Relaxed structures: Al2SiO5

In Al2SiO5, one Si atom in 4 (site 2 of 2) was replaced by Mo, Ir or Pb. All runs used one cell of 32 atoms, in which the atoms and the lattice relaxed.

Mo substituting for Si (site 2 of 2) in Al2SiO5 (P-1), 1 in 4, spin-polarized, relaxed in HSE06 (our DFT code):
32
Lattice="5.5989 -0.0111 0.0238 1.3655 7.1185 0.0271 0.0319 2.2693 7.6452" pbc="T T T"
O 0.605 2.125 0.374
O 3.561 2.112 0.49
Si 2.143 5.148 0.535
Al 2.052 0.899 0.72
O 4.778 6.636 1.228
O 2.18 6.628 1.258
O 2.109 4.01 1.725
O 4.859 4.172 2.097
Al 3.494 2.76 2.248
Al 0.66 2.932 2.189
O 1.945 1.563 2.393
Si 4.85 5.753 2.616
O 4.982 1.632 2.761
Al 2.007 7.273 2.992
O 6.19 6.097 3.501
O 3.567 6.19 3.552
O 3.495 3.1 4.049
O 0.657 3.247 4.065
Al 4.917 2.076 4.628
O 1.986 7.757 4.809
Mo 2.089 3.659 5.177
O 5.032 7.827 5.317
Al 3.519 6.683 5.397
Al 6.303 6.501 5.475
O 2.155 5.463 5.695
O 4.909 5.356 5.951
O 4.829 2.743 6.424
O 2.285 2.561 6.706
Al 4.99 8.412 7.114
Si 4.886 4.22 7.151
O 3.472 7.227 7.211
O 6.433 7.265 7.29

Mo substituting for Si (site 2 of 2) in Al2SiO5 (P-1), 1 in 4, spin-polarized, relaxed in PBEsol (our DFT code):
32
Lattice="5.6079 -0.0133 0.0236 1.3648 7.1348 0.0287 0.0308 2.2764 7.6657" pbc="T T T"
O 0.609 2.138 0.373
O 3.557 2.119 0.487
Si 2.15 5.158 0.538
Al 2.054 0.902 0.716
O 4.788 6.659 1.233
O 2.175 6.65 1.257
O 2.114 4.021 1.739
O 4.859 4.178 2.097
Al 0.658 2.942 2.189
Al 3.492 2.765 2.259
O 1.946 1.564 2.402
Si 4.854 5.765 2.624
O 4.982 1.634 2.768
Al 2.009 7.292 3.001
O 6.203 6.104 3.518
O 3.563 6.203 3.563
O 3.486 3.107 4.068
O 0.659 3.263 4.067
Al 4.924 2.084 4.645
O 1.992 7.78 4.826
Mo 2.078 3.678 5.207
O 5.039 7.847 5.328
Al 3.526 6.705 5.409
Al 6.311 6.51 5.485
O 2.162 5.479 5.728
O 4.91 5.366 5.953
O 4.845 2.737 6.445
O 2.288 2.555 6.718
Al 5.005 8.428 7.138
Si 4.89 4.23 7.163
O 3.488 7.237 7.235
O 6.44 7.267 7.31

Mo substituting for Si (site 2 of 2) in Al2SiO5 (P-1), 1 in 4, spin-polarized, relaxed in r2SCAN (our DFT code):
32
Lattice="5.5984 -0.0129 0.0225 1.363 7.1206 0.0272 0.0294 2.2706 7.6501" pbc="T T T"
O 0.606 2.13 0.372
O 3.558 2.114 0.485
Si 2.142 5.148 0.536
Al 2.051 0.9 0.718
O 4.78 6.641 1.231
O 2.175 6.632 1.256
O 2.108 4.013 1.73
O 4.855 4.171 2.089
Al 3.491 2.76 2.248
Al 0.657 2.934 2.187
O 1.944 1.563 2.396
Si 4.848 5.752 2.617
O 4.978 1.628 2.758
Al 2.005 7.275 2.993
O 6.19 6.093 3.506
O 3.562 6.186 3.554
O 3.496 3.104 4.049
O 0.646 3.256 4.06
Al 4.915 2.075 4.632
O 1.985 7.764 4.813
Mo 2.082 3.663 5.184
O 5.028 7.829 5.318
Al 3.516 6.687 5.4
Al 6.299 6.5 5.476
O 2.153 5.472 5.714
O 4.903 5.355 5.947
O 4.829 2.739 6.429
O 2.279 2.552 6.713
Al 4.988 8.412 7.122
Si 4.883 4.221 7.151
O 3.473 7.224 7.221
O 6.427 7.261 7.296

Mo substituting for Si (site 2 of 2) in Al2SiO5 (P-1), 1 in 4, spin-polarized, relaxed in r2SCAN+rVV10 (our DFT code):
32
Lattice="5.585 -0.013 0.0203 1.3595 7.1029 0.029 0.0263 2.2675 7.6347" pbc="T T T"
O 0.607 2.131 0.372
O 3.544 2.113 0.48
Si 2.137 5.135 0.536
Al 2.047 0.899 0.715
O 4.772 6.63 1.23
O 2.165 6.62 1.252
O 2.103 4.007 1.735
O 4.841 4.16 2.074
Al 3.481 2.754 2.243
Al 0.654 2.928 2.181
O 1.941 1.558 2.396
Si 4.835 5.736 2.612
O 4.962 1.62 2.748
Al 2 7.257 2.989
O 6.178 6.072 3.502
O 3.547 6.166 3.547
O 3.491 3.105 4.04
O 0.636 3.254 4.048
Al 4.901 2.071 4.622
O 1.983 7.75 4.808
Mo 2.073 3.658 5.17
O 5.012 7.813 5.301
Al 3.506 6.672 5.39
Al 6.282 6.484 5.464
O 2.147 5.46 5.715
O 4.888 5.34 5.927
O 4.818 2.73 6.418
O 2.266 2.543 6.696
Si 4.868 4.213 7.134
Al 4.974 8.393 7.108
O 3.468 7.204 7.211
O 6.406 7.239 7.28

Ir substituting for Si (site 2 of 2) in Al2SiO5 (P-1), 1 in 4, spin-polarized, relaxed in HSE06 (our DFT code):
32
Lattice="5.573 -0.001 0.0254 1.3718 7.1229 0.1151 0.038 2.3639 7.6856" pbc="T T T"
O 0.585 2.139 0.411
O 3.56 2.123 0.524
Si 2.14 5.185 0.599
Al 2.038 0.941 0.703
O 2.174 6.655 1.335
O 4.759 6.66 1.305
O 2.111 4.021 1.758
Al 0.661 2.937 2.183
O 4.841 4.202 2.177
Al 3.468 2.762 2.27
O 1.933 1.557 2.392
Si 4.84 5.782 2.701
O 4.956 1.671 2.802
Al 2.017 7.298 3.086
O 6.185 6.119 3.597
O 3.557 6.208 3.66
O 0.726 3.213 4.048
O 3.419 3.055 4.065
Al 4.905 2.122 4.67
O 1.995 7.779 4.914
Ir 2.077 3.858 5.139
O 5.034 7.906 5.429
Al 3.524 6.769 5.509
Al 6.295 6.587 5.633
O 2.168 5.536 5.98
O 4.891 5.454 6.03
O 4.838 2.831 6.456
O 2.307 2.768 6.711
Si 4.869 4.299 7.206
Al 4.975 8.556 7.21
O 3.471 7.389 7.306
O 6.404 7.388 7.41

Ir substituting for Si (site 2 of 2) in Al2SiO5 (P-1), 1 in 4, spin-polarized, relaxed in PBEsol (our DFT code):
32
Lattice="5.5868 -0.0012 0.0339 1.3752 7.1227 0.1116 0.0496 2.3573 7.722" pbc="T T T"
O 0.593 2.143 0.409
O 3.57 2.133 0.535
Si 2.15 5.183 0.597
Al 2.051 0.943 0.715
O 2.18 6.662 1.336
O 4.785 6.667 1.315
O 2.116 4.024 1.77
Al 0.657 2.939 2.173
O 4.846 4.199 2.183
Al 3.47 2.771 2.294
O 1.936 1.558 2.411
Si 4.857 5.784 2.718
O 4.959 1.668 2.825
Al 2.03 7.296 3.1
O 6.21 6.113 3.626
O 3.569 6.213 3.677
O 0.71 3.232 4.037
O 3.41 3.062 4.099
Al 4.906 2.127 4.701
O 2.013 7.782 4.937
Ir 2.031 3.833 5.189
Al 3.547 6.758 5.528
O 5.059 7.9 5.455
Al 6.325 6.569 5.651
O 4.914 5.441 6.048
O 2.194 5.52 6.019
O 4.888 2.809 6.496
O 2.367 2.766 6.76
Si 4.893 4.29 7.241
O 3.501 7.378 7.337
Al 5.015 8.539 7.252
O 6.434 7.362 7.448

Ir substituting for Si (site 2 of 2) in Al2SiO5 (P-1), 1 in 4, spin-polarized, relaxed in r2SCAN (our DFT code):
32
Lattice="5.5738 -0.0005 0.0282 1.3727 7.1192 0.114 0.042 2.3606 7.6992" pbc="T T T"
O 0.588 2.139 0.409
O 3.561 2.127 0.525
Si 2.143 5.181 0.6
Al 2.042 0.941 0.709
O 2.176 6.653 1.336
O 4.769 6.661 1.311
O 2.11 4.021 1.762
Al 0.658 2.936 2.176
O 4.839 4.2 2.173
Al 3.465 2.764 2.276
O 1.933 1.557 2.399
Si 4.845 5.778 2.707
O 4.95 1.666 2.806
Al 2.022 7.292 3.092
O 6.193 6.11 3.608
O 3.562 6.205 3.666
O 0.708 3.221 4.036
O 3.417 3.06 4.072
Al 4.899 2.123 4.681
O 2.002 7.78 4.923
Ir 2.054 3.849 5.157
O 5.04 7.901 5.438
Al 3.531 6.762 5.518
Al 6.304 6.579 5.642
O 4.899 5.447 6.037
O 2.178 5.536 6.003
O 4.851 2.824 6.471
O 2.322 2.759 6.736
Si 4.874 4.295 7.218
Al 4.986 8.545 7.228
O 3.481 7.379 7.323
O 6.411 7.377 7.425

Ir substituting for Si (site 2 of 2) in Al2SiO5 (P-1), 1 in 4, spin-polarized, relaxed in r2SCAN+rVV10 (our DFT code):
32
Lattice="5.5579 -0.0037 0.0178 1.3645 7.1114 0.1166 0.0264 2.3642 7.6708" pbc="T T T"
O 0.586 2.145 0.409
O 3.542 2.122 0.509
Si 2.129 5.176 0.599
Al 2.028 0.942 0.694
O 2.154 6.651 1.328
O 4.746 6.657 1.303
O 2.104 4.02 1.766
Al 0.658 2.936 2.177
O 4.823 4.192 2.153
Al 3.456 2.754 2.258
O 1.93 1.551 2.391
Si 4.819 5.766 2.693
O 4.937 1.659 2.783
Al 2.006 7.289 3.078
O 6.166 6.098 3.595
O 3.53 6.186 3.651
O 3.417 3.054 4.048
O 0.712 3.216 4.035
Al 4.893 2.119 4.661
O 1.985 7.776 4.91
Ir 2.078 3.879 5.122
O 5.006 7.896 5.405
Al 3.502 6.764 5.5
Al 6.264 6.572 5.61
O 4.86 5.44 5.998
O 2.15 5.544 6.005
O 4.816 2.82 6.444
O 2.268 2.749 6.689
Si 4.845 4.294 7.181
Al 4.947 8.544 7.193
O 3.457 7.373 7.301
O 6.366 7.368 7.391

Pb substituting for Si (site 2 of 2) in Al2SiO5 (P-1), 1 in 4, relaxed in PBEsol (Quantum ESPRESSO):
32
Lattice="5.6478 -0.0195 0.0156 1.3667 7.1579 0.0415 0.0174 2.2999 7.7223" pbc="T T T"
O 0.6 2.131 0.386
O 3.583 2.112 0.476
Si 2.164 5.177 0.55
Al 2.062 0.9 0.749
O 2.189 6.657 1.304
O 4.813 6.684 1.275
O 2.126 4.025 1.743
O 4.898 4.202 2.053
Al 3.532 2.772 2.222
Al 0.655 2.951 2.189
O 1.962 1.58 2.427
Si 4.878 5.771 2.658
O 5.029 1.612 2.751
Al 2.003 7.307 3.038
O 6.224 6.123 3.566
O 3.58 6.208 3.614
O 3.629 3.137 4.002
O 0.544 3.32 4.047
Al 4.961 2.068 4.652
O 1.989 7.824 4.865
Pb 2.131 3.675 5.187
O 5.051 7.892 5.384
Al 6.332 6.55 5.547
Al 3.535 6.738 5.477
O 2.149 5.572 5.87
O 4.924 5.404 6.015
O 4.829 2.77 6.468
O 2.241 2.521 6.841
Si 4.911 4.251 7.214
Al 5.015 8.473 7.221
O 3.501 7.269 7.315
O 6.473 7.335 7.367
